Relaxed structures: Cd3SeTe2

Shear strain was applied to Cd3SeTe2 between [010] and [100]. The strain is the decrease of the right angle between them, in hundredths of a radian. Indices refer to the conventional cell of the ordered crystal (Imm2). On the cubic axes of the simpler crystal in which Se and Te aren't told apart, [010] is of the type <110> and [100] is of the type <110>. Only the atoms relaxed in the strained cells.

Cd3SeTe2 (Imm2), +1.2% shear strain between [010] and [100], relaxed in PBEsol (GPAW):
{"group": "C2", "cell": {"a": 14.131, "b": 6.32, "c": 4.488, "beta": 107.83}, "sites": [["Cd", "2b", 0, 0.4804, 0.5], ["Cd", "4c", 0.1589, 0.0099, 0.1588], ["Se", "2a", 0, 0.2532, 0], ["Te", "4c", 0.1654, 0.7483, 0.6652]]}

Cd3SeTe2 (Imm2), +2.4% shear strain between [010] and [100], relaxed in PBEsol (GPAW):
{"group": "C2", "cell": {"a": 14.08, "b": 6.32, "c": 4.488, "beta": 107.21}, "sites": [["Cd", "2b", 0, 0.4804, 0.5], ["Cd", "4c", 0.1589, 0.0099, 0.1587], ["Se", "2a", 0, 0.2532, 0], ["Te", "4c", 0.1654, 0.7483, 0.6651]]}

Cd3SeTe2 (Imm2), +3.6% shear strain between [010] and [100], relaxed in PBEsol (GPAW):
{"group": "C2", "cell": {"a": 14.03, "b": 6.32, "c": 4.488, "beta": 106.58}, "sites": [["Cd", "2b", 0, 0.4804, 0.5], ["Cd", "4c", 0.1589, 0.0099, 0.1587], ["Se", "2a", 0, 0.2532, 0], ["Te", "4c", 0.1654, 0.7483, 0.6649]]}
